Relaxed structures from a DFT study of interstitial H in BeO (P63mc)

They can include metastable forms, forms that only their symmetry keeps from distorting, and reference structures, such as a clean host or a free molecule. Many lattices were held, and may come from another functional.

A supercell with the defect (36 Be, 1 H and 36 O atoms, charge +1), relaxed in r2SCAN:
73
Lattice="8.0785 0 0 4.0393 6.9962 0 0 0 8.7474" pbc="T T T"
Be 5.387 1.556 0.009
Be 4.043 3.884 0.009
Be 6.732 3.884 0.009
Be 9.426 3.897 0.006
Be 8.09 6.212 0.006
Be 10.763 6.212 0.006
Be 1.346 0.777 1.31
O 2.7 1.556 1.608
O 8.076 1.556 1.609
O 5.388 6.21 1.607
O 5.388 1.551 1.659
O 4.039 3.887 1.659
O 6.736 3.886 1.659
O 9.427 3.883 1.656
O 8.078 6.219 1.656
O 10.776 6.219 1.656
Be 4.038 0.772 2.19
Be 6.73 0.772 2.19
Be 2.686 3.115 2.19
Be 5.384 3.111 2.192
Be 8.082 3.115 2.19
Be 4.032 5.446 2.189
Be 6.737 5.446 2.19
Be 9.423 5.443 2.191
H 1.338 0.792 3.081
O 4.027 0.785 3.845
O 6.74 0.785 3.846
O 2.691 3.1 3.845
O 5.384 3.111 3.84
O 8.077 3.1 3.846
O 4.047 5.449 3.845
O 6.72 5.45 3.845
O 9.423 5.443 3.839
O 1.344 0.781 4.042
Be 2.759 1.592 4.447
Be 5.387 1.557 4.371
Be 8.014 1.592 4.449
Be 4.044 3.884 4.37
Be 6.73 3.884 4.37
Be 9.426 3.889 4.377
Be 5.387 6.144 4.445
Be 8.082 6.217 4.377
Be 10.77 6.217 4.377
O 5.387 1.554 6.021
O 4.041 3.885 6.021
O 6.733 3.886 6.021
O 9.427 3.887 6.026
O 8.082 6.217 6.026
O 10.772 6.217 6.026
O 2.697 1.555 6.075
O 8.077 1.555 6.076
O 5.387 6.216 6.074
Be 1.345 0.779 6.578
Be 4.057 0.769 6.562
Be 6.711 0.769 6.562
Be 2.693 3.133 6.561
Be 5.384 3.111 6.559
Be 8.076 3.133 6.562
Be 4.02 5.431 6.561
Be 6.749 5.431 6.561
Be 9.423 5.443 6.559
O 4.055 0.775 8.207
O 6.713 0.775 8.207
O 2.696 3.129 8.207
O 5.384 3.111 8.218
O 8.072 3.128 8.207
O 4.025 5.43 8.206
O 6.743 5.43 8.206
O 9.423 5.443 8.216
O 1.345 0.779 8.325
Be 2.796 1.612 8.687
Be 7.979 1.612 8.688
Be 5.387 6.1 8.687

A supercell with the defect (96 Be, 1 H and 96 O atoms, charge +1), relaxed in r2SCAN:
193
Lattice="10.7714 0 0 5.3857 9.3283 0 0 0 13.1211" pbc="T T T"
Be 5.404 1.557 0
Be 8.06 1.557 0.001
Be 4.05 3.901 0
Be 6.732 3.887 0.002
Be 9.413 3.901 0.001
Be 5.379 6.202 0.001
Be 8.085 6.202 0.001
Be 10.773 6.22 0.002
Be 13.462 6.22 0.002
Be 12.118 8.549 0.002
Be 1.347 0.778 1.299
O 2.698 1.558 1.602
O 10.766 1.557 1.603
O 12.118 3.882 1.65
O 6.732 8.545 1.602
O 9.421 8.553 1.65
O 14.814 8.553 1.65
O 5.382 1.553 1.654
O 8.082 1.553 1.654
O 4.036 3.885 1.654
O 6.732 3.887 1.655
O 9.428 3.885 1.654
O 5.386 6.222 1.654
O 8.078 6.222 1.654
O 10.771 6.219 1.654
O 13.464 6.219 1.654
O 12.118 8.551 1.654
Be 4.043 0.771 2.186
Be 6.732 0.776 2.19
Be 9.422 0.771 2.187
Be 2.689 3.116 2.186
Be 5.387 3.11 2.19
Be 8.078 3.11 2.19
Be 10.776 3.116 2.187
Be 4.038 5.443 2.19
Be 6.732 5.441 2.19
Be 9.427 5.443 2.19
Be 12.118 5.445 2.19
Be 5.379 7.774 2.187
Be 8.086 7.774 2.187
Be 10.774 7.772 2.19
Be 13.462 7.772 2.19
H 1.34 0.778 3.074
O 4.03 0.783 3.841
O 6.732 0.778 3.84
O 9.435 0.783 3.841
O 2.693 3.099 3.841
O 5.385 3.109 3.841
O 8.079 3.11 3.842
O 10.772 3.099 3.842
O 4.039 5.442 3.84
O 6.732 5.443 3.841
O 9.425 5.442 3.84
O 12.118 5.437 3.841
O 5.395 7.78 3.841
O 8.069 7.78 3.841
O 10.768 7.776 3.84
O 13.468 7.776 3.841
O 1.346 0.778 4.034
Be 2.76 1.594 4.446
Be 5.394 1.557 4.378
Be 8.07 1.557 4.378
Be 10.703 1.594 4.448
Be 4.045 3.893 4.378
Be 6.732 3.887 4.378
Be 9.419 3.893 4.378
Be 12.117 3.888 4.384
Be 5.383 6.211 4.378
Be 8.081 6.211 4.378
Be 10.772 6.219 4.378
Be 13.463 6.219 4.378
Be 6.732 8.472 4.447
Be 9.426 8.55 4.383
Be 12.118 8.55 4.378
Be 14.809 8.55 4.384
O 5.385 1.553 6.028
O 8.079 1.553 6.028
O 4.037 3.887 6.028
O 6.732 3.887 6.026
O 9.426 3.887 6.028
O 12.117 3.884 6.032
O 5.384 6.22 6.028
O 8.079 6.22 6.028
O 10.771 6.219 6.026
O 13.464 6.219 6.026
O 9.422 8.552 6.032
O 12.117 8.55 6.026
O 14.813 8.552 6.032
O 2.701 1.56 6.06
O 10.762 1.56 6.061
O 6.732 8.54 6.06
Be 1.347 0.778 6.594
Be 4.05 0.775 6.581
Be 6.732 0.776 6.563
Be 9.414 0.775 6.582
Be 2.696 3.121 6.581
Be 5.387 3.111 6.563
Be 8.077 3.111 6.563
Be 10.769 3.121 6.582
Be 4.038 5.443 6.563
Be 6.732 5.44 6.563
Be 9.427 5.443 6.563
Be 12.118 5.445 6.563
Be 5.378 7.766 6.581
Be 8.087 7.766 6.581
Be 10.774 7.772 6.563
Be 13.462 7.772 6.563
O 1.347 0.778 8.233
O 4.041 0.778 8.226
O 6.732 0.777 8.213
O 9.424 0.778 8.226
O 2.693 3.111 8.226
O 5.386 3.11 8.213
O 8.078 3.11 8.213
O 10.771 3.111 8.226
O 4.039 5.442 8.213
O 6.732 5.441 8.213
O 9.426 5.442 8.213
O 12.118 5.443 8.213
O 5.385 7.773 8.226
O 8.08 7.773 8.226
O 10.772 7.774 8.213
O 13.464 7.774 8.213
Be 5.391 1.558 8.747
Be 8.073 1.558 8.747
Be 4.044 3.89 8.747
Be 6.732 3.887 8.746
Be 9.42 3.89 8.747
Be 12.118 3.894 8.749
Be 5.385 6.213 8.747
Be 8.078 6.213 8.747
Be 10.771 6.219 8.746
Be 13.464 6.219 8.746
Be 9.431 8.547 8.749
Be 14.804 8.547 8.75
Be 12.118 8.551 8.746
Be 2.696 1.557 8.754
Be 10.767 1.557 8.754
Be 6.732 8.547 8.754
O 2.688 1.552 10.422
O 5.388 1.557 10.398
O 8.075 1.557 10.398
O 10.776 1.552 10.422
O 4.042 3.888 10.398
O 6.732 3.887 10.401
O 9.422 3.888 10.398
O 12.118 3.892 10.399
O 5.386 6.215 10.398
O 8.078 6.215 10.398
O 10.771 6.219 10.401
O 13.464 6.219 10.401
O 9.429 8.548 10.399
O 14.806 8.548 10.399
O 6.732 8.557 10.422
O 12.118 8.551 10.401
Be 1.347 0.778 10.91
Be 4.056 0.772 10.917
Be 6.732 0.777 10.931
Be 9.409 0.772 10.917
Be 2.696 3.127 10.917
Be 5.389 3.112 10.932
Be 8.076 3.112 10.932
Be 10.769 3.127 10.917
Be 4.039 5.442 10.931
Be 6.732 5.439 10.932
Be 9.426 5.442 10.931
Be 12.118 5.448 10.932
Be 5.372 7.763 10.917
Be 8.092 7.763 10.917
Be 10.777 7.771 10.932
Be 13.459 7.771 10.932
O 4.06 0.775 12.571
O 6.732 0.777 12.588
O 9.406 0.775 12.571
O 2.7 3.129 12.571
O 5.387 3.11 12.589
O 8.078 3.11 12.589
O 10.765 3.128 12.571
O 4.039 5.442 12.588
O 6.732 5.441 12.589
O 9.426 5.442 12.588
O 12.118 5.444 12.588
O 5.373 7.758 12.571
O 8.091 7.758 12.571
O 10.774 7.773 12.588
O 13.463 7.773 12.588
O 1.347 0.778 12.693
Be 2.797 1.615 13.05
Be 10.667 1.615 13.051
Be 12.118 3.901 13.117
Be 6.732 8.43 13.051
Be 9.437 8.544 13.116
Be 14.798 8.544 13.117

A supercell with the defect (36 Be, 1 H and 36 O atoms, charge +1), relaxed in HSE06 with r2SCAN's correction to the forces for the k-mesh:
73
Lattice="8.0527 0 0 4.0263 6.9738 0 0 0 8.7199" pbc="T T T"
Be 5.37 1.552 0.009
Be 4.03 3.873 0.009
Be 6.71 3.872 0.009
Be 9.396 3.885 0.006
Be 8.064 6.193 0.006
Be 10.728 6.192 0.006
Be 1.343 0.777 1.3
O 2.694 1.553 1.601
O 8.05 1.552 1.604
O 5.371 6.191 1.603
O 5.371 1.547 1.653
O 4.027 3.875 1.653
O 6.715 3.875 1.653
O 9.397 3.871 1.65
O 8.052 6.2 1.65
O 10.741 6.2 1.65
Be 4.026 0.771 2.182
Be 6.708 0.77 2.183
Be 2.678 3.105 2.182
Be 5.367 3.101 2.184
Be 8.057 3.105 2.183
Be 4.019 5.428 2.183
Be 6.715 5.428 2.183
Be 9.394 5.426 2.184
H 1.324 0.771 3.074
O 4.014 0.782 3.832
O 6.719 0.782 3.833
O 2.682 3.09 3.832
O 5.367 3.102 3.827
O 8.051 3.09 3.833
O 4.034 5.432 3.833
O 6.699 5.432 3.833
O 9.393 5.426 3.827
O 1.338 0.776 4.031
Be 2.748 1.585 4.432
Be 5.369 1.552 4.356
Be 7.989 1.586 4.436
Be 4.03 3.872 4.356
Be 6.709 3.872 4.357
Be 9.396 3.876 4.363
Be 5.37 6.124 4.435
Be 8.056 6.197 4.363
Be 10.736 6.197 4.363
O 5.37 1.55 6.001
O 4.029 3.873 6.001
O 6.712 3.873 6.001
O 9.397 3.875 6.006
O 8.056 6.197 6.006
O 10.738 6.197 6.006
O 2.688 1.55 6.057
O 8.052 1.55 6.059
O 5.37 6.195 6.059
Be 4.044 0.767 6.54
Be 6.69 0.767 6.542
Be 2.684 3.123 6.54
Be 5.367 3.101 6.538
Be 8.05 3.123 6.542
Be 4.007 5.414 6.541
Be 6.727 5.414 6.541
Be 9.394 5.426 6.538
Be 1.341 0.777 6.561
O 4.043 0.772 8.18
O 6.691 0.772 8.181
O 2.687 3.12 8.18
O 5.367 3.102 8.192
O 8.047 3.12 8.181
O 4.011 5.413 8.18
O 6.723 5.413 8.181
O 9.393 5.426 8.189
O 1.341 0.777 8.3
Be 2.787 1.608 8.662
Be 7.954 1.607 8.663
Be 5.37 6.082 8.663

A supercell with the defect (36 Be, 1 H and 36 O atoms, charge +1), relaxed in PBEsol with r2SCAN's correction to the forces for the k-mesh:
73
Lattice="8.0834 0 0 4.0417 7.0004 0 0 0 8.7516" pbc="T T T"
Be 5.391 1.557 0.01
Be 4.045 3.887 0.009
Be 6.736 3.887 0.01
Be 9.432 3.9 0.006
Be 8.095 6.216 0.006
Be 10.769 6.215 0.006
Be 1.347 0.777 1.305
O 2.704 1.558 1.611
O 8.08 1.557 1.613
O 5.391 6.212 1.61
O 5.391 1.552 1.66
O 4.042 3.889 1.659
O 6.74 3.889 1.66
O 9.433 3.885 1.657
O 8.083 6.223 1.656
O 10.782 6.223 1.657
Be 4.041 0.773 2.192
Be 6.733 0.773 2.192
Be 2.688 3.117 2.192
Be 5.388 3.113 2.193
Be 8.087 3.117 2.192
Be 4.034 5.448 2.192
Be 6.741 5.448 2.192
Be 9.429 5.446 2.192
H 1.337 0.791 3.066
O 4.03 0.785 3.847
O 6.744 0.785 3.847
O 2.692 3.102 3.847
O 5.387 3.113 3.841
O 8.082 3.102 3.847
O 9.429 5.447 3.841
O 4.049 5.453 3.846
O 6.725 5.453 3.847
O 1.344 0.781 4.042
Be 2.757 1.59 4.448
Be 5.39 1.558 4.373
Be 4.046 3.887 4.373
Be 6.734 3.887 4.373
Be 9.432 3.891 4.379
Be 5.39 6.151 4.447
Be 8.087 6.22 4.379
Be 10.776 6.22 4.379
Be 8.022 1.591 4.451
O 5.391 1.556 6.023
O 4.044 3.887 6.023
O 6.737 3.888 6.023
O 9.432 3.889 6.028
O 8.087 6.221 6.028
O 10.778 6.221 6.028
O 2.698 1.556 6.08
O 8.083 1.556 6.082
O 5.391 6.22 6.079
Be 1.346 0.78 6.587
Be 4.06 0.77 6.564
Be 6.715 0.77 6.565
Be 2.694 3.135 6.564
Be 5.387 3.113 6.562
Be 8.08 3.135 6.565
Be 4.022 5.435 6.564
Be 6.753 5.435 6.564
Be 9.429 5.447 6.563
O 4.059 0.774 8.21
O 6.716 0.773 8.211
O 2.697 3.133 8.21
O 5.387 3.113 8.222
O 8.078 3.132 8.211
O 4.025 5.433 8.21
O 6.749 5.434 8.21
O 9.429 5.447 8.219
O 1.346 0.779 8.329
Be 2.798 1.613 8.693
Be 7.984 1.613 8.694
Be 5.39 6.103 8.693
